Relaxed structures: Y4PtAu3

One point defect at a time was put into Y4PtAu3: Y vacancy (next to 5 Au and 2 Pt); Pt vacancy. The perfect cell has 32 atoms. Its lattice was held, and the atoms relaxed.

A neutral Y vacancy (next to 5 Au and 2 Pt) in Y4PtAu3 (Pmm2), 32-atom cell, relaxed in r2SCAN:
{"group": "Fmm2", "cell": {"a": 9.232, "b": 15.022, "c": 21.573}, "sites": [["Au", "4a", 0, 0, 0.236], ["Au", "4a", 0, 0, 0.7435], ["Au", "8b", 0.25, 0.25, 0.1555], ["Au", "8c", 0, 0.2497, 0.7436], ["Au", "8d", 0.2453, 0, 0.6538], ["Au", "16e", 0.2482, 0.1259, 0.4057], ["Pt", "8c", 0, 0.1196, 0.9927], ["Pt", "8c", 0, 0.1299, 0.4931], ["Y", "4a", 0, 0, 0.8836], ["Y", "8b", 0.25, 0.25, 0.0169], ["Y", "8c", 0, 0.124, 0.125], ["Y", "8c", 0, 0.1266, 0.625], ["Y", "8c", 0, 0.2484, 0.8838], ["Y", "8d", 0.239, 0, 0.514], ["Y", "16e", 0.2473, 0.1251, 0.269]]}

A neutral Y vacancy (next to 5 Au and 2 Pt) in Y4PtAu3 (Pmm2), 32-atom cell, relaxed in PBEsol:
{"group": "Fmm2", "cell": {"a": 9.16, "b": 14.82, "c": 21.375}, "sites": [["Au", "4a", 0, 0, 0.2361], ["Au", "4a", 0, 0, 0.7426], ["Au", "8b", 0.25, 0.25, 0.156], ["Au", "8c", 0, 0.2491, 0.7429], ["Au", "8d", 0.2458, 0, 0.6544], ["Au", "16e", 0.2475, 0.1251, 0.4061], ["Pt", "8c", 0, 0.1197, 0.9921], ["Pt", "8c", 0, 0.1294, 0.4924], ["Y", "4a", 0, 0, 0.8828], ["Y", "8b", 0.25, 0.25, 0.0169], ["Y", "8c", 0, 0.1242, 0.1247], ["Y", "8c", 0, 0.1263, 0.6246], ["Y", "8c", 0, 0.2483, 0.8833], ["Y", "8d", 0.2401, 0, 0.5148], ["Y", "16e", 0.2469, 0.1249, 0.2695]]}

A neutral Pt vacancy in Y4PtAu3 (Pmm2), 32-atom cell, relaxed in r2SCAN:
{"group": "Fmm2", "cell": {"a": 9.232, "b": 15.022, "c": 21.573}, "sites": [["Au", "8b", 0.25, 0.25, 0.2786], ["Au", "8c", 0, 0.123, 0.6179], ["Au", "8c", 0, 0.1248, 0.1174], ["Au", "8d", 0.2446, 0, 0.2834], ["Au", "16e", 0.2498, 0.1232, 0.029], ["Pt", "4a", 0, 0, 0.866], ["Pt", "8c", 0, 0.2463, 0.3671], ["Y", "4a", 0, 0, 0.5052], ["Y", "4a", 0, 0, 0.9995], ["Y", "8b", 0.25, 0.25, 0.1418], ["Y", "8c", 0, 0.125, 0.2576], ["Y", "8c", 0, 0.126, 0.7581], ["Y", "8c", 0, 0.2483, 0.5008], ["Y", "8d", 0.2471, 0, 0.1444], ["Y", "16e", 0.2421, 0.1288, 0.8909]]}

A neutral Pt vacancy in Y4PtAu3 (Pmm2), 32-atom cell, relaxed in PBEsol:
{"group": "Fmm2", "cell": {"a": 9.16, "b": 14.82, "c": 21.375}, "sites": [["Au", "8b", 0.25, 0.25, 0.2793], ["Au", "8c", 0, 0.1229, 0.6171], ["Au", "8c", 0, 0.1247, 0.117], ["Au", "8d", 0.2449, 0, 0.2837], ["Au", "16e", 0.25, 0.1232, 0.5296], ["Pt", "4a", 0, 0, 0.8659], ["Pt", "8c", 0, 0.247, 0.3667], ["Y", "4a", 0, 0, 0.5037], ["Y", "4a", 0, 0, 0.9993], ["Y", "8b", 0.25, 0.25, 0.1423], ["Y", "8c", 0, 0.1248, 0.2572], ["Y", "8c", 0, 0.1259, 0.7574], ["Y", "8c", 0, 0.2488, 0.5005], ["Y", "8d", 0.2476, 0, 0.1448], ["Y", "16e", 0.2429, 0.1284, 0.8914]]}
